Relaxed structures: Al4C3

A uniaxial stress strained Al4C3 along [11-20]. Positive strain is tensile. The atoms and the rest of the lattice relaxed, so that the only stress is the imposed one.

Al4C3 (R-3m), +1% uniaxial strain along [11-20], relaxed in r2SCAN (VASP):
{"group": "C2/m", "cell": {"a": 5.756, "b": 3.368, "c": 8.516, "beta": 102.93}, "sites": [["Al", "4i", 0.1315, 0, 0.3906], ["Al", "4i", 0.2076, 0.5, 0.1195], ["C", "2a", 0, 0, 0], ["C", "4i", 0.2171, 0, 0.65]]}

Al4C3 (R-3m), +1% uniaxial strain along [11-20], relaxed in PBEsol (Quantum ESPRESSO):
{"group": "C2/m", "cell": {"a": 5.76, "b": 3.371, "c": 8.535, "beta": 102.92}, "sites": [["Al", "4i", 0.1312, 0, 0.3898], ["Al", "4i", 0.2075, 0.5, 0.1195], ["C", "2a", 0, 0, 0], ["C", "4i", 0.2172, 0, 0.6498]]}

Al4C3 (R-3m), +2% uniaxial strain along [11-20], relaxed in r2SCAN (VASP):
{"group": "C2/m", "cell": {"a": 5.738, "b": 3.401, "c": 8.504, "beta": 102.81}, "sites": [["Al", "4i", 0.1327, 0, 0.3906], ["Al", "4i", 0.2087, 0.5, 0.1195], ["C", "2a", 0, 0, 0], ["C", "4i", 0.2176, 0, 0.6497]]}

Al4C3 (R-3m), +2% uniaxial strain along [11-20], relaxed in PBEsol (Quantum ESPRESSO):
{"group": "C2/m", "cell": {"a": 5.74, "b": 3.404, "c": 8.523, "beta": 102.81}, "sites": [["Al", "4i", 0.1325, 0, 0.3898], ["Al", "4i", 0.2085, 0.5, 0.1195], ["C", "2a", 0, 0, 0], ["C", "4i", 0.2177, 0, 0.6496]]}

Al4C3 (R-3m), +3% uniaxial strain along [11-20], relaxed in r2SCAN (VASP):
{"group": "C2/m", "cell": {"a": 5.72, "b": 3.434, "c": 8.492, "beta": 102.7}, "sites": [["Al", "4i", 0.134, 0, 0.3907], ["Al", "4i", 0.2098, 0.5, 0.1196], ["C", "2a", 0, 0, 0], ["C", "4i", 0.218, 0, 0.6495]]}

Al4C3 (R-3m), +3% uniaxial strain along [11-20], relaxed in PBEsol (Quantum ESPRESSO):
{"group": "C2/m", "cell": {"a": 5.721, "b": 3.437, "c": 8.511, "beta": 102.71}, "sites": [["Al", "4i", 0.1338, 0, 0.3898], ["Al", "4i", 0.2095, 0.5, 0.1196], ["C", "2a", 0, 0, 0], ["C", "4i", 0.2182, 0, 0.6493]]}

Al4C3 (R-3m), +3% uniaxial strain along [11-20], other dimensions held, relaxed in r2SCAN (VASP):
{"group": "C2/m", "cell": {"a": 5.775, "b": 3.434, "c": 8.528, "beta": 103.05}, "sites": [["Al", "4i", 0.1328, 0, 0.3908], ["Al", "4i", 0.2094, 0.5, 0.1196], ["C", "2a", 0, 0, 0], ["C", "4i", 0.2179, 0, 0.6494]]}

Al4C3 (R-3m), +3% uniaxial strain along [11-20], other dimensions held, relaxed in PBEsol (Quantum ESPRESSO):
{"group": "C2/m", "cell": {"a": 5.78, "b": 3.437, "c": 8.547, "beta": 103.03}, "sites": [["Al", "4i", 0.1325, 0, 0.3899], ["Al", "4i", 0.2092, 0.5, 0.1196], ["C", "2a", 0, 0, 0], ["C", "4i", 0.218, 0, 0.6493]]}
